Fe4Co5 (I4/mmm)

The starting structure is a calculated one from the Alexandria database (agm005537176).

r2SCAN: meta-GGA DFT, gave the structure
HSE06: hybrid DFT, relaxed for itself
PBEsol: plane-wave DFT, relaxed for itself

Computing times, on virtual CPUs of a shared AMD EPYC server
Method | k-points | One run
r2SCAN | 11×11×11 | 2.7 min on 2 CPUs
PBEsol | 11×11×11 | 2.2 min on 1 CPU
r2SCAN (second run) | 11×11×11 | 61 s on 2 CPUs
HSE06 | 10×10×10 | 86 s on 16 CPUs
HSE12s | 10×10×10 | 99 s on 16 CPUs
PBEsol+DMFT (w2dynamics) | 12×12×12 | not given
One run is the wall time to compute the 9-atom cell from scratch, at fixed geometry with those k-points, plus any analysis of its bands, orbitals and charges, which differs between methods. DMFT's k-points and times are for primitive cells, which can have fewer atoms, and one run covers its bands and all the iterations of its loop.

r2SCAN tends to overstate a metal's moments. HSE06 tends to make a metal's bands too wide and its moments too large, so a GGA is often nearer to measurement. The density of states is a broadened average over interpolated bands, and can be 20% or more from the value at the Fermi level itself. Bulk Fe4Co5 was computed with parallel spins. At its relaxed geometry under PBEsol, the lower of two antiparallel starts ends about 85 meV per magnetic atom higher, and no other order was tried.

The crystal is tetragonal (I4/mmm). Its primitive cell in POSCAR format:
Fe4Co5
1.0
0 0 -2.8291
4.2495 -4.2495 -1.4146
-4.2495 -4.2495 1.4146
Fe Co
4 5
Direct
0.665 0 0.3301
0.335 0 0.6699
0.335 0.3301 0
0.665 0.6699 0
0 0 0
0.6668 0.3332 0.6668
0.3332 0.6668 0.3332
0 0.6668 0.6668
0 0.3332 0.3332

Formation energy (eV/atom): r2SCAN gives −0.161, HSE06 gives −0.341, PBEsol gives 0.011
Spin moment per atom (μB): r2SCAN gives 2.31, HSE06 gives 2.43, PBEsol gives 2.11
Volume per atom (Å³): r2SCAN gives 11.35, HSE06 gives 11.83, PBEsol gives 10.90
Bulk modulus (GPa): r2SCAN gives 194, PBEsol gives 222
Density of states at E_F (states/eV per atom): r2SCAN gives 0.60, HSE06 gives 0.28, PBEsol gives 0.87

It has no band gap in r2SCAN, and the states at the Fermi level are mainly Co d and Fe d. It has none in HSE06 or HSE12s either. Dynamical mean-field theory (PBEsol+DMFT in w2dynamics; U = 7.3 eV and J = 0.88 eV on Co d; U = 6.6 eV and J = 0.82 eV on Fe d) describes the paramagnet at 600 K. Such results depend on U and J. The paramagnet is a bad metal, in which d electrons of Fe scatter too strongly to form quasiparticles, so it has no mass enhancement. It has unscreened d moments of up to 2.2 μB.

At 0 K, PBEsol finds no imaginary vibration at the zone centre.